Relaxed structures: B5P2Bi2Sb

Biaxial strain was applied to B5P2Bi2Sb in the (11-20) plane. Positive strain is tensile. Indices refer to the conventional cell of the ordered crystal (R3m). The atoms and the rest of the lattice relaxed, so that the only stress is the imposed one.

B5P2Bi2Sb (R3m), relaxed in r2SCAN:
{"group": "R3m", "cell": {"a": 3.586, "c": 44.124}, "sites": [["B", "3a", 0, 0, 0.0049], ["B", "3a", 0, 0, 0.2063], ["B", "3a", 0, 0, 0.3955], ["B", "3a", 0, 0, 0.5965], ["B", "3a", 0, 0, 0.7985], ["Bi", "3a", 0, 0, 0.6507], ["Bi", "3a", 0, 0, 0.8521], ["P", "3a", 0, 0, 0.0484], ["P", "3a", 0, 0, 0.2498], ["Sb", "3a", 0, 0, 0.4474]]}

B5P2Bi2Sb (R3m), relaxed in PBEsol:
{"group": "R3m", "cell": {"a": 3.565, "c": 43.915}, "sites": [["B", "3a", 0, 0, 0.2014], ["B", "3a", 0, 0, 0.4036], ["B", "3a", 0, 0, 0.6047], ["B", "3a", 0, 0, 0.7937], ["B", "3a", 0, 0, 0.995], ["Bi", "3a", 0, 0, 0.148], ["Bi", "3a", 0, 0, 0.3494], ["P", "3a", 0, 0, 0.7501], ["P", "3a", 0, 0, 0.9515], ["Sb", "3a", 0, 0, 0.5527]]}

B5P2Bi2Sb (R3m), relaxed in r2SCAN+D3(BJ):
{"group": "R3m", "cell": {"a": 3.57, "c": 43.944}, "sites": [["B", "3a", 0, 0, 0.0049], ["B", "3a", 0, 0, 0.2063], ["B", "3a", 0, 0, 0.3954], ["B", "3a", 0, 0, 0.5965], ["B", "3a", 0, 0, 0.7985], ["Bi", "3a", 0, 0, 0.6507], ["Bi", "3a", 0, 0, 0.852], ["P", "3a", 0, 0, 0.0484], ["P", "3a", 0, 0, 0.2498], ["Sb", "3a", 0, 0, 0.4473]]}

B5P2Bi2Sb (R3m), -1.2% biaxial strain in the (11-20) plane, relaxed in r2SCAN:
{"group": "Cm", "cell": {"a": 6.137, "b": 3.603, "c": 14.675, "beta": 98.01}, "sites": [["B", "2a", 0.1052, 0.5, 0.8137], ["B", "2a", 0.2004, 0, 0.6046], ["B", "2a", 0.2927, 0.5, 0.3815], ["B", "2a", 0.4036, 0, 0.2105], ["B", "2a", 0.4945, 0.5, 0.9855], ["Bi", "2a", 0.1488, 0, 0.4438], ["Bi", "2a", 0.3505, 0, 0.0479], ["P", "2a", 0.2495, 0.5, 0.2503], ["P", "2a", 0.4514, 0.5, 0.8545], ["Sb", "2a", 0.0532, 0.5, 0.6578]]}

B5P2Bi2Sb (R3m), -1.2% biaxial strain in the (11-20) plane, relaxed in PBEsol:
{"group": "Cm", "cell": {"a": 6.101, "b": 3.585, "c": 14.605, "beta": 98.0}, "sites": [["B", "2a", 0.1051, 0.5, 0.8142], ["B", "2a", 0.2002, 0, 0.6044], ["B", "2a", 0.2926, 0.5, 0.3812], ["B", "2a", 0.4035, 0, 0.2108], ["B", "2a", 0.4943, 0.5, 0.9854], ["Bi", "2a", 0.1491, 0, 0.444], ["Bi", "2a", 0.3508, 0, 0.0483], ["P", "2a", 0.2496, 0.5, 0.2497], ["P", "2a", 0.4514, 0.5, 0.854], ["Sb", "2a", 0.0534, 0.5, 0.6581]]}

B5P2Bi2Sb (R3m), -2.4% biaxial strain in the (11-20) plane, relaxed in r2SCAN:
{"group": "Cm", "cell": {"a": 6.063, "b": 3.624, "c": 14.497, "beta": 98.01}, "sites": [["B", "2a", 0.1055, 0.5, 0.8139], ["B", "2a", 0.199, 0, 0.6047], ["B", "2a", 0.2918, 0.5, 0.3817], ["B", "2a", 0.4034, 0, 0.2106], ["B", "2a", 0.4939, 0.5, 0.9859], ["Bi", "2a", 0.1502, 0, 0.4437], ["Bi", "2a", 0.3522, 0, 0.0479], ["P", "2a", 0.249, 0.5, 0.2499], ["P", "2a", 0.4514, 0.5, 0.8541], ["Sb", "2a", 0.0537, 0.5, 0.6577]]}

B5P2Bi2Sb (R3m), -2.4% biaxial strain in the (11-20) plane, relaxed in PBEsol:
{"group": "Cm", "cell": {"a": 6.027, "b": 3.609, "c": 14.427, "beta": 98.0}, "sites": [["B", "2a", 0.1051, 0.5, 0.8144], ["B", "2a", 0.1986, 0, 0.6046], ["B", "2a", 0.2916, 0.5, 0.3814], ["B", "2a", 0.4028, 0, 0.211], ["B", "2a", 0.4936, 0.5, 0.9857], ["Bi", "2a", 0.1508, 0, 0.4439], ["Bi", "2a", 0.3529, 0, 0.0483], ["P", "2a", 0.2491, 0.5, 0.2492], ["P", "2a", 0.4515, 0.5, 0.8536], ["Sb", "2a", 0.054, 0.5, 0.658]]}

B5P2Bi2Sb (R3m), -3.6% biaxial strain in the (11-20) plane, relaxed in r2SCAN:
{"group": "Cm", "cell": {"a": 5.988, "b": 3.649, "c": 14.319, "beta": 98.01}, "sites": [["B", "2a", 0.1053, 0.5, 0.8142], ["B", "2a", 0.1973, 0, 0.6049], ["B", "2a", 0.2911, 0.5, 0.382], ["B", "2a", 0.4025, 0, 0.2108], ["B", "2a", 0.4934, 0.5, 0.9862], ["Bi", "2a", 0.1522, 0, 0.4436], ["Bi", "2a", 0.3544, 0, 0.0479], ["P", "2a", 0.2484, 0.5, 0.2494], ["P", "2a", 0.4513, 0.5, 0.8537], ["Sb", "2a", 0.0542, 0.5, 0.6575]]}

B5P2Bi2Sb (R3m), -3.6% biaxial strain in the (11-20) plane, relaxed in PBEsol:
{"group": "Cm", "cell": {"a": 5.953, "b": 3.635, "c": 14.25, "beta": 98.0}, "sites": [["B", "2a", 0.1047, 0.5, 0.8148], ["B", "2a", 0.1965, 0, 0.6048], ["B", "2a", 0.2909, 0.5, 0.3816], ["B", "2a", 0.4018, 0, 0.2112], ["B", "2a", 0.493, 0.5, 0.986], ["Bi", "2a", 0.1531, 0, 0.4437], ["Bi", "2a", 0.3552, 0, 0.0482], ["P", "2a", 0.2487, 0.5, 0.2487], ["P", "2a", 0.4516, 0.5, 0.8531], ["Sb", "2a", 0.0544, 0.5, 0.6579]]}

B5P2Bi2Sb (R3m), -3.6% biaxial strain in the (11-20) plane, relaxed in r2SCAN+D3(BJ):
{"group": "Cm", "cell": {"a": 5.961, "b": 3.632, "c": 14.26, "beta": 98.01}, "sites": [["B", "2a", 0.1051, 0.5, 0.8143], ["B", "2a", 0.197, 0, 0.6048], ["B", "2a", 0.2912, 0.5, 0.3819], ["B", "2a", 0.4022, 0, 0.2109], ["B", "2a", 0.4934, 0.5, 0.9862], ["Bi", "2a", 0.1525, 0, 0.4436], ["Bi", "2a", 0.3547, 0, 0.048], ["P", "2a", 0.2484, 0.5, 0.2492], ["P", "2a", 0.4513, 0.5, 0.8535], ["Sb", "2a", 0.0542, 0.5, 0.6576]]}

B5P2Bi2Sb (R3m), -3.6% biaxial strain in the (11-20) plane, other dimensions held, relaxed in r2SCAN:
{"group": "Cm", "cell": {"a": 5.988, "b": 3.586, "c": 14.319, "beta": 98.01}, "sites": [["B", "2a", 0.105, 0.5, 0.8142], ["B", "2a", 0.1984, 0, 0.6045], ["B", "2a", 0.2919, 0.5, 0.3816], ["B", "2a", 0.4028, 0, 0.2108], ["B", "2a", 0.4938, 0.5, 0.9858], ["Bi", "2a", 0.151, 0, 0.4439], ["Bi", "2a", 0.3529, 0, 0.0482], ["P", "2a", 0.2489, 0.5, 0.2493], ["P", "2a", 0.4513, 0.5, 0.8537], ["Sb", "2a", 0.0537, 0.5, 0.6578]]}

B5P2Bi2Sb (R3m), -3.6% biaxial strain in the (11-20) plane, other dimensions held, relaxed in PBEsol:
{"group": "Cm", "cell": {"a": 5.953, "b": 3.565, "c": 14.25, "beta": 98.0}, "sites": [["B", "2a", 0.1047, 0.5, 0.8148], ["B", "2a", 0.198, 0, 0.6044], ["B", "2a", 0.2919, 0.5, 0.3812], ["B", "2a", 0.4024, 0, 0.2112], ["B", "2a", 0.4937, 0.5, 0.9857], ["Bi", "2a", 0.1515, 0, 0.444], ["Bi", "2a", 0.3534, 0, 0.0486], ["P", "2a", 0.249, 0.5, 0.2487], ["P", "2a", 0.4515, 0.5, 0.8532], ["Sb", "2a", 0.0539, 0.5, 0.6582]]}
